Relaxed structures: Hg2NCl

In Hg2NCl, a fraction x of the Cl atoms was replaced by I. Every composition used one cell of 16 atoms with 4 of these sites, and the atoms and the lattice relaxed.

Hg2NCl (P63/mmc), relaxed in SOGGA (VASP):
{"group": "P6_3/mmc", "cell": {"a": 6.56, "c": 11.252}, "sites": [["Cl", "2a", 0, 0, 0], ["Cl", "2d", "1/3", "2/3", 0.75], ["Hg", "2c", "1/3", "2/3", 0.25], ["Hg", "6g", 0, 0.5, 0], ["N", "4f", "1/3", "2/3", 0.07]]}

Hg8N4ICl3 (P-3m1), relaxed in PBEsol (our DFT code):
{"group": "P-3m1", "cell": {"a": 6.656, "c": 11.063}, "sites": [["Cl", "1b", 0, 0, 0.5], ["Cl", "2d", "1/3", "2/3", 0.7512], ["Hg", "2d", "1/3", "2/3", 0.2509], ["Hg", "3e", 0, 0.5, 0], ["Hg", "3f", 0, 0.5, 0.5], ["I", "1a", 0, 0, 0], ["N", "2d", "1/3", "2/3", 0.0683], ["N", "2d", "1/3", "2/3", 0.4341]]}

Hg8N4ICl3 (P-3m1), relaxed in r2SCAN (our DFT code):
{"group": "P-3m1", "cell": {"a": 6.713, "c": 11.106}, "sites": [["Cl", "1b", 0, 0, 0.5], ["Cl", "2d", "1/3", "2/3", 0.751], ["Hg", "2d", "1/3", "2/3", 0.2508], ["Hg", "3e", 0, 0.5, 0], ["Hg", "3f", 0, 0.5, 0.5], ["I", "1a", 0, 0, 0], ["N", "2d", "1/3", "2/3", 0.0677], ["N", "2d", "1/3", "2/3", 0.4345]]}

Hg8N4ICl3 (P-3m1), relaxed in SOGGA (VASP):
{"group": "P-3m1", "cell": {"a": 6.662, "c": 11.113}, "sites": [["Cl", "1b", 0, 0, 0.5], ["Cl", "2d", "1/3", "2/3", 0.7514], ["Hg", "2d", "1/3", "2/3", 0.2509], ["Hg", "3e", 0, 0.5, 0], ["Hg", "3f", 0, 0.5, 0.5], ["I", "1a", 0, 0, 0], ["N", "2d", "1/3", "2/3", 0.0686], ["N", "2d", "1/3", "2/3", 0.4338]]}

Hg4N2ICl (P63/mmc), relaxed in PBEsol (our DFT code):
{"group": "P6_3/mmc", "cell": {"a": 6.54, "c": 11.562}, "sites": [["Cl", "2a", 0, 0, 0], ["Hg", "2c", "1/3", "2/3", 0.25], ["Hg", "6g", 0, 0.5, 0], ["I", "2d", "1/3", "2/3", 0.75], ["N", "4f", "1/3", "2/3", 0.073]]}

Hg4N2ICl (P63/mmc), relaxed in r2SCAN (our DFT code):
{"group": "P6_3/mmc", "cell": {"a": 6.592, "c": 11.651}, "sites": [["Cl", "2a", 0, 0, 0], ["Hg", "2c", "1/3", "2/3", 0.25], ["Hg", "6g", 0, 0.5, 0], ["I", "2d", "1/3", "2/3", 0.75], ["N", "4f", "1/3", "2/3", 0.0728]]}

Hg4N2ICl (P63/mmc), relaxed in SOGGA (VASP):
{"group": "P6_3/mmc", "cell": {"a": 6.545, "c": 11.595}, "sites": [["Cl", "2a", 0, 0, 0], ["Hg", "2c", "1/3", "2/3", 0.25], ["Hg", "6g", 0, 0.5, 0], ["I", "2d", "1/3", "2/3", 0.75], ["N", "4f", "1/3", "2/3", 0.0733]]}

Hg8N4I3Cl (P-3m1), relaxed in PBEsol (our DFT code):
{"group": "P-3m1", "cell": {"a": 6.647, "c": 11.436}, "sites": [["Cl", "1b", 0, 0, 0.5], ["Hg", "2d", "1/3", "2/3", 0.2508], ["Hg", "3e", 0, 0.5, 0], ["Hg", "3f", 0, 0.5, 0.5], ["I", "1a", 0, 0, 0], ["I", "2d", "1/3", "2/3", 0.7503], ["N", "2d", "1/3", "2/3", 0.0719], ["N", "2d", "1/3", "2/3", 0.4301]]}

Hg8N4I3Cl (P-3m1), relaxed in r2SCAN (our DFT code):
{"group": "P-3m1", "cell": {"a": 6.706, "c": 11.521}, "sites": [["Cl", "1b", 0, 0, 0.5], ["Hg", "2d", "1/3", "2/3", 0.2507], ["Hg", "3e", 0, 0.5, 0], ["Hg", "3f", 0, 0.5, 0.5], ["I", "1a", 0, 0, 0], ["I", "2d", "1/3", "2/3", 0.7501], ["N", "2d", "1/3", "2/3", 0.0716], ["N", "2d", "1/3", "2/3", 0.4303]]}

Hg8N4I3Cl (P-3m1), relaxed in SOGGA (VASP):
{"group": "P-3m1", "cell": {"a": 6.648, "c": 11.468}, "sites": [["Cl", "1b", 0, 0, 0.5], ["Hg", "2d", "1/3", "2/3", 0.2508], ["Hg", "3e", 0, 0.5, 0], ["Hg", "3f", 0, 0.5, 0.5], ["I", "1a", 0, 0, 0], ["I", "2d", "1/3", "2/3", 0.7504], ["N", "2d", "1/3", "2/3", 0.0721], ["N", "2d", "1/3", "2/3", 0.4299]]}

Hg2NI (P63/mmc), relaxed in SOGGA (VASP):
{"group": "P6_3/mmc", "cell": {"a": 6.731, "c": 11.371}, "sites": [["Hg", "2c", "1/3", "2/3", 0.25], ["Hg", "6g", 0, 0.5, 0], ["I", "2a", 0, 0, 0], ["I", "2d", "1/3", "2/3", 0.75], ["N", "4f", "1/3", "2/3", 0.0695]]}
